Relaxed structures: BiFeO3

One point defect at a time was put into BiFeO3: Fe-on-Bi antisite; O interstitial; F interstitial. The perfect cell has 30 atoms. Its lattice was held, and the atoms relaxed.

A neutral Fe-on-Bi antisite in BiFeO3 (R3c), 30-atom cell, spin-polarized, relaxed in PBE (VASP):
30
Lattice="2.8094 -4.8661 0.0004 -5.6189 0.0001 0 0 -0.0011 -14.0115" pbc="T T T"
O 1.994 -3.536 -13.422
O -0.116 -1.333 -13.422
O -2.772 -0.607 -13.422
Fe -4.044 -1.825 -12.609
Fe -1.235 -0.203 -12.179
O 0.588 -3.227 -11.215
O -2.337 -1.979 -11.215
O -4.765 -0.269 -11.215
Fe -1.235 -3.447 -10.421
Bi -4.044 -1.825 -9.606
O -0.139 -4.609 -8.865
O -2.789 -3.815 -8.865
O -0.776 -1.916 -8.865
Fe -1.235 -0.203 -8.048
Bi -1.235 -3.447 -7.236
O 1.179 -3.521 -6.523
O -2.377 -1.319 -6.523
O 0.304 -0.634 -6.523
Fe -4.044 -1.824 -5.652
Bi -1.235 -0.202 -4.892
O -2.902 -2.945 -4.149
O 0.033 -2.253 -4.149
O -3.645 -0.275 -4.149
Fe -1.235 -3.446 -3.269
Bi -4.044 -1.824 -2.515
O -2.363 -4.57 -1.778
O 0.303 -3.862 -1.778
O -1.643 -1.907 -1.778
Fe -1.235 -0.202 -0.95
Bi -1.235 -3.446 -0.104

A neutral O interstitial in BiFeO3 (R3c), 30-atom cell, spin-polarized, relaxed in PBE (VASP):
31
Lattice="2.8094 -4.8661 0.0004 -5.6189 0.0001 0 0 -0.0011 -14.0115" pbc="T T T"
Bi -1.281 -3.544 -13.999
O -2.747 -0.701 -13.451
O -0.093 -1.405 -13.365
O -3.533 -3.587 -13.279
Fe -4.01 -1.862 -12.525
Bi -1.22 -0.212 -11.666
O 0.434 -2.982 -11.094
O -2.542 -2.227 -11.076
O -4.492 -0.283 -11.132
Fe -1.267 -3.449 -10.251
Bi -4.091 -1.834 -9.409
O -0.194 -4.546 -8.819
O -2.869 -3.836 -8.843
O -0.887 -1.887 -8.843
Fe -1.32 -0.195 -7.979
Bi -1.327 -3.403 -7.143
O -2.453 -1.286 -6.577
O 0.195 -0.554 -6.59
O 1.05 -3.432 -6.536
Fe -4.143 -1.72 -5.707
Bi -1.315 -0.073 -4.871
O -3.782 -0.193 -4.385
O -2.932 -2.902 -4.258
O -0.019 -2.093 -4.182
Fe -1.286 -3.305 -3.392
O 0.273 -4.336 -2.558
Bi -3.976 -1.599 -2.583
O -2.3 -4.671 -1.685
O -1.541 -2.08 -1.744
O 0.722 -3.681 -1.329
Fe -1.106 -0.439 -0.758

A neutral F interstitial in BiFeO3 (R3c), 30-atom cell, spin-polarized, relaxed in PBE (VASP):
31
Lattice="2.8094 -4.8661 0.0004 -5.6189 0.0001 0 0 -0.0011 -14.0115" pbc="T T T"
O 0.102 -1.537 -13.9
O 2.075 -3.712 -13.685
O -2.744 -0.821 -13.635
Fe -3.953 -2.086 -12.86
Bi -1.014 -0.609 -11.996
O 0.322 -2.39 -11.358
O -2.488 -2.234 -11.102
O -1.583 -4.744 -11.024
F 1.281 -4.482 -10.126
Fe -1.327 -3.302 -10.026
Bi -4.125 -1.668 -9.551
O -0.831 -1.832 -8.793
O -0.504 -4.395 -8.644
O -2.875 -3.495 -8.565
Fe 1.432 -4.859 -8.056
Bi -1.399 -3.25 -6.937
O -2.483 -1.13 -6.587
O 1.074 -3.399 -6.5
O 0.19 -0.496 -6.538
Fe -4.144 -1.671 -5.69
Bi -1.328 -0.057 -4.878
O -2.923 -2.893 -4.306
O -3.692 -0.239 -4.264
O 0.014 -2.201 -4.221
Fe -1.288 -3.4 -3.401
Bi -4.083 -1.818 -2.562
O -2.345 -4.616 -2.011
O 0.361 -3.954 -1.962
O -1.63 -1.997 -1.943
Fe -1.175 -0.293 -1.093
Bi -1.133 -3.579 -0.31
